Relaxed structures: Ag3SiTe4

In Ag3SiTe4, one Te atom in 16 was replaced by Se, Br or I. All runs used one cell of 32 atoms, in which the atoms and the lattice relaxed.

Se substituting for Te in Ag3SiTe4 (I-42m), 1 in 16, relaxed in r2SCAN:
32
Lattice="6.2075 -6.2075 0.011 6.2432 6.2432 0 0.029 6.2142 12.4467" pbc="T T T"
Si 3.14 3.103 0.016
Si 9.339 3.148 0.02
Ag 6.222 0.021 0.058
Te 4.515 -1.619 1.52
Te 1.668 1.649 1.487
Te 7.863 1.728 1.52
Te 4.594 4.575 1.487
Ag 6.213 -3.082 3.115
Ag 9.325 0.031 3.115
Ag 3.006 -0.048 3.223
Ag 6.291 3.237 3.223
Te 4.799 1.444 4.708
Te 11.02 1.466 4.741
Te 7.687 -1.444 4.761
Se 7.634 4.852 4.819
Si 6.31 6.177 6.141
Si 6.225 0.018 6.232
Ag 3.151 3.093 6.213
Ag 9.298 3.189 6.152
Te 7.701 1.482 7.68
Te 4.834 4.767 7.662
Te 11.005 4.786 7.68
Te 7.72 7.653 7.662
Ag 3.16 6.222 9.297
Ag 6.265 9.327 9.297
Ag 6.255 3.123 9.355
Ag 9.364 6.231 9.355
Te 1.692 4.551 10.934
Te 4.58 1.663 10.983
Te 7.908 4.578 11.009
Te 4.615 7.871 10.961
Ag 0.043 6.201 12.438

Se substituting for Te in Ag3SiTe4 (I-42m), 1 in 16, relaxed in PBEsol:
32
Lattice="6.1123 -6.1123 0.013 6.1515 6.1515 0 0.0327 6.1188 12.3646" pbc="T T T"
Si 3.095 3.056 0.018
Si 9.202 3.101 0.019
Ag 6.124 0.027 0.063
Te 4.463 -1.571 1.528
Te 1.622 1.602 1.493
Te 7.723 1.689 1.528
Te 4.55 4.529 1.493
Ag 6.115 -3.036 3.095
Ag 9.187 0.036 3.095
Ag 2.958 -0.047 3.206
Ag 6.198 3.194 3.206
Te 7.594 -1.442 4.71
Te 4.707 1.444 4.659
Te 10.831 1.473 4.702
Se 7.547 4.756 4.768
Ag 9.152 3.151 6.114
Si 6.215 6.088 6.105
Si 6.133 0.018 6.188
Ag 3.104 3.047 6.173
Te 7.609 1.48 7.644
Te 4.746 4.672 7.63
Te 10.823 4.694 7.644
Te 7.631 7.557 7.63
Ag 3.116 6.128 9.235
Ag 6.175 9.187 9.235
Ag 6.17 3.075 9.298
Ag 9.228 6.133 9.298
Te 1.652 4.5 10.841
Te 4.538 1.613 10.893
Te 7.77 4.533 10.928
Te 4.571 7.732 10.871
Ag 0.05 6.102 12.355

Br substituting for Te in Ag3SiTe4 (I-42m), 1 in 16, relaxed in r2SCAN:
32
Lattice="6.3448 -6.3448 -0.0423 6.2291 6.2291 0 -0.1009 6.33 12.5358" pbc="T T T"
Te 4.654 -1.765 1.451
Te 7.994 1.575 1.451
Te 1.643 1.668 1.459
Te 4.561 4.586 1.459
Ag 3.427 0.176 2.885
Ag 6.053 2.802 2.885
Ag 6.378 -3.178 3.076
Ag 9.408 -0.149 3.076
Te 11.136 1.322 4.654
Te 7.716 -1.487 4.77
Te 4.749 1.481 4.857
Br 7.495 4.963 4.983
Si 6.253 -0.024 6.248
Ag 3.035 3.194 6.298
Si 6.162 6.296 6.3
Ag 9.705 2.753 6.471
Te 7.67 1.452 7.748
Te 11.006 4.788 7.748
Te 4.731 4.837 7.775
Te 7.622 7.727 7.775
Ag 6.207 3.138 9.376
Ag 3.042 6.33 9.382
Ag 9.32 6.251 9.376
Ag 6.128 9.416 9.382
Te 4.534 1.696 11.02
Te 1.595 4.634 11.027
Te 7.889 4.569 11.019
Te 4.494 7.964 11.07
Ag 6.25 -0.021 12.442
Si 9.361 3.097 12.473
Si 3.066 3.163 12.486
Ag 6.2 6.258 12.504

Br substituting for Te in Ag3SiTe4 (I-42m), 1 in 16, relaxed in PBEsol:
32
Lattice="6.2391 -6.2391 -0.0268 6.1463 6.1463 0 -0.0739 6.2201 12.3878" pbc="T T T"
Ag 6.204 -0.057 -0.001
Te 4.566 -1.683 1.473
Te 1.595 1.622 1.461
Te 7.829 1.581 1.473
Te 4.524 4.551 1.461
Ag 6.263 -3.1 3.037
Ag 9.246 -0.117 3.037
Ag 3.225 0.092 2.969
Ag 6.054 2.921 2.969
Te 10.964 1.329 4.571
Te 7.641 -1.495 4.711
Te 4.684 1.462 4.756
Br 7.441 4.852 4.857
Si 6.172 -0.026 6.179
Ag 3.032 3.114 6.21
Si 6.092 6.201 6.21
Ag 9.562 2.73 6.373
Te 7.588 1.453 7.678
Te 4.672 4.728 7.688
Te 10.84 4.705 7.678
Te 7.564 7.621 7.688
Ag 6.14 3.097 9.286
Ag 3.026 6.225 9.256
Ag 9.196 6.152 9.286
Ag 6.068 9.266 9.256
Te 4.507 1.639 10.884
Te 7.771 4.522 10.911
Te 1.575 4.571 10.861
Te 4.489 7.804 10.916
Ag 6.178 -0.032 12.305
Si 3.038 3.108 12.349
Si 3.018 9.275 12.377

I substituting for Te in Ag3SiTe4 (I-42m), 1 in 16, relaxed in r2SCAN:
32
Lattice="6.3178 -6.3178 -0.0326 6.2555 6.2555 0 -0.0642 6.3197 12.526" pbc="T T T"
Te 4.645 -1.738 1.454
Te 7.993 1.611 1.454
Te 1.657 1.677 1.461
Te 4.579 4.598 1.461
Ag 3.323 0.101 2.96
Ag 6.155 2.933 2.96
Ag 6.358 -3.154 3.091
Ag 9.409 -0.103 3.091
Te 11.109 1.402 4.672
Te 7.721 -1.466 4.772
Te 4.777 1.478 4.816
I 7.637 4.874 4.818
Si 6.258 -0.002 6.253
Ag 3.079 3.176 6.268
Si 6.142 6.369 6.344
Ag 9.59 2.921 6.381
Te 7.695 1.463 7.747
Te 11.048 4.816 7.747
Te 4.751 4.838 7.774
Te 7.673 7.76 7.774
Ag 6.241 3.148 9.38
Ag 3.07 6.323 9.4
Ag 9.363 6.27 9.38
Ag 6.188 9.441 9.4
Te 4.558 1.697 11.012
Te 1.628 4.627 11.038
Te 7.916 4.595 11.016
Te 4.539 7.972 11.057
Ag 6.257 -0.001 12.461
Si 9.384 3.127 12.478
Si 3.099 3.156 12.493
Ag 6.235 6.276 12.501

I substituting for Te in Ag3SiTe4 (I-42m), 1 in 16, relaxed in PBEsol:
32
Lattice="6.2037 -6.2037 -0.0271 6.1666 6.1666 0 -0.0458 6.2125 12.4313" pbc="T T T"
Ag 6.197 -0.03 -0.012
Te 4.579 -1.674 1.465
Te 1.614 1.628 1.468
Te 7.84 1.588 1.465
Te 4.539 4.553 1.468
Ag 3.206 0.06 2.992
Ag 6.107 2.96 2.992
Ag 6.241 -3.094 3.073
Ag 9.261 -0.074 3.073
Te 10.906 1.427 4.631
Te 7.628 -1.461 4.719
Te 4.693 1.474 4.745
I 7.555 4.778 4.759
Si 6.163 0.003 6.202
Ag 3.053 3.113 6.216
Ag 9.374 2.96 6.263
Si 6.048 6.285 6.313
Te 7.606 1.47 7.692
Te 4.669 4.731 7.735
Te 10.864 4.728 7.692
Te 7.602 7.664 7.735
Ag 6.163 3.098 9.316
Ag 3.038 6.221 9.325
Ag 9.235 6.17 9.316
Ag 6.112 9.295 9.325
Te 4.521 1.645 10.914
Te 1.595 4.571 10.93
Te 7.78 4.553 10.931
Te 4.513 7.82 10.951
Si 3.063 3.103 12.402
Ag -0.038 6.205 12.404
Si 3.047 9.286 12.422
